Monoclinic Pb2Zn2SeSTe2 from first principles

Pb2Zn2SeSTe2 was derived from PbSnSTe (P21/m; itself made from PbS by substitution) by replacing 50% of the S by Se in an ordered pattern, then replacing Sn by Zn.

We optimised the atoms and lattice with plane-wave HSE06 in our DFT code, keeping the symmetry. We then ran the hybrid DD-RSH-CAM+SOC (our DFT code) on the result. For comparison we relaxed it with r2SCAN (our DFT code).

Computing times, on virtual CPUs of a shared AMD EPYC server
Method | k-points | One run
HSE06 (our DFT code) | 2×4×2 | 91 s on 1 CPU
r2SCAN (our DFT code) | 4×6×4 | 75 s on 1 CPU
DD-RSH-CAM+SOC (our DFT code) | 2×3×2 | 4.2 min on 2 CPUs
One run is the wall time to compute the 8-atom cell from scratch, at fixed geometry with those k-points, plus any analysis of its bands, orbitals and charges, which differs between methods. One run of DD-RSH-CAM+SOC (our DFT code) leaves out the run for its permittivity. Semilocal runs correct the energies, forces and stresses of HSE06 (our DFT code) for a coarse k-mesh, and a single run's time leaves them out.

An atom moved by 1.1 Å as the cell relaxed, so its bonds may not be those that it was built with. The cell's proportions changed by 40% as it relaxed. The formation energy's elemental references include the S8 molecule. DD-RSH-CAM is a range-separated dielectric-dependent hybrid on PBE, with full exact exchange at short range and a share 1/ε∞ at long range. Its range is here the published mean, and isn't fitted. By the cell's electronic permittivity in r2SCAN, 1/ε∞ is 10.5%. The HSE06 k-mesh is coarse, which can put its gap about 0.05 eV off.

Property | Method and value
Band gap (eV) | HSE06 gives 1.63, r2SCAN gives 1.34, DD-RSH-CAM+SOC gives 1.44
Formation energy (eV/atom) | HSE06 gives −0.550, r2SCAN gives −0.569
Volume per atom (Å³) | HSE06 gives 29.09, r2SCAN gives 28.90
Harmonic-mean electron mass (m_e) | r2SCAN gives 0.228

In HSE06 the gap is nearly direct. BLYP in the program VASP disagrees on the volume per atom, giving 32.30 Å³. PBEsol in our DFT code disagrees on the band gap, giving 0.82 eV.

At 0 K, HSE06 finds no imaginary vibration at the zone centre.

data_Pb2Zn2SeSTe2
_symmetry_space_group_name_H-M 'Pm'
_symmetry_Int_Tables_number 6
_cell_length_a 7.285
_cell_length_b 4.223
_cell_length_c 7.565
_cell_angle_alpha 90
_cell_angle_beta 90.62
_cell_angle_gamma 90
loop_
_atom_site_label
_atom_site_fract_x
_atom_site_fract_y
_atom_site_fract_z
Se1 0.6208 0 0.2635
S1 0.4622 0.5 0.8373
Zn1 0.5988 0 0.9352
Zn2 0.1522 0.5 0.9149
Te1 0.9542 0 0.8085
Te2 0.1275 0.5 0.2731
Pb1 0.3082 0 0.4945
Pb2 0.7761 0.5 0.4731